Relaxed structures: HfSeTe

The amount of Bi in HfSeTe was varied, by putting it in place of one Te atom (site 3 of 3) in cells of 36 and 18 atoms. In each cell the atoms and the lattice relaxed.

Bi substituting for Te (site 3 of 3) in HfSeTe (P3m1), 8.33% Bi, relaxed in PBE+D3(BJ) (VASP):
{"group": "P3m1", "cell": {"a": 7.559, "c": 19.212}, "sites": [["Bi", "1a", 0, 0, 0.4319], ["Hf", "1b", "1/3", "2/3", 0.3219], ["Hf", "1b", "1/3", "2/3", 0.6818], ["Hf", "1b", "1/3", "2/3", 0.9896], ["Hf", "3d", 0.3332, 0.1666, 0.6807], ["Hf", "3d", 0.3333, 0.1667, 0.9896], ["Hf", "3d", 0.3343, 0.1672, 0.3213], ["Se", "1a", 0, 0, 0.7593], ["Se", "1c", "2/3", "1/3", 0.2427], ["Se", "1c", "2/3", "1/3", 0.9111], ["Se", "3d", 0.1666, 0.3332, 0.911], ["Se", "3d", 0.1669, 0.3338, 0.2432], ["Se", "3d", 0.5005, 0.0009, 0.7599], ["Te", "1a", 0, 0, 0.0873], ["Te", "1c", "2/3", "1/3", 0.5829], ["Te", "3d", 0.0002, 0.5001, 0.0873], ["Te", "3d", 0.0008, 0.5004, 0.4206], ["Te", "3d", 0.1672, 0.3344, 0.5834]]}

Bi substituting for Te (site 3 of 3) in HfSeTe (P3m1), 16.7% Bi, relaxed in PBE+D3(BJ) (VASP):
18
Lattice="3.7616 0 0 -1.8808 3.2576 0 0 0 38.7718" pbc="T T T"
Te 1.881 1.086 1.583
Se 0 0 4.584
Hf 0 2.172 6.082
Bi 1.881 1.086 8.319
Te 0 0 11.436
Hf 0 2.172 13.322
Se 1.881 1.086 14.844
Se 0 0 17.746
Hf 0 2.172 19.264
Te 1.881 1.086 21.15
Se 0 0 24.143
Hf 0 2.172 25.669
Te 1.881 1.086 27.552
Te 0 0 30.642
Hf 0 2.172 32.527
Se 1.881 1.086 34.048
Se 0 0 36.951
Hf 0 2.172 38.469
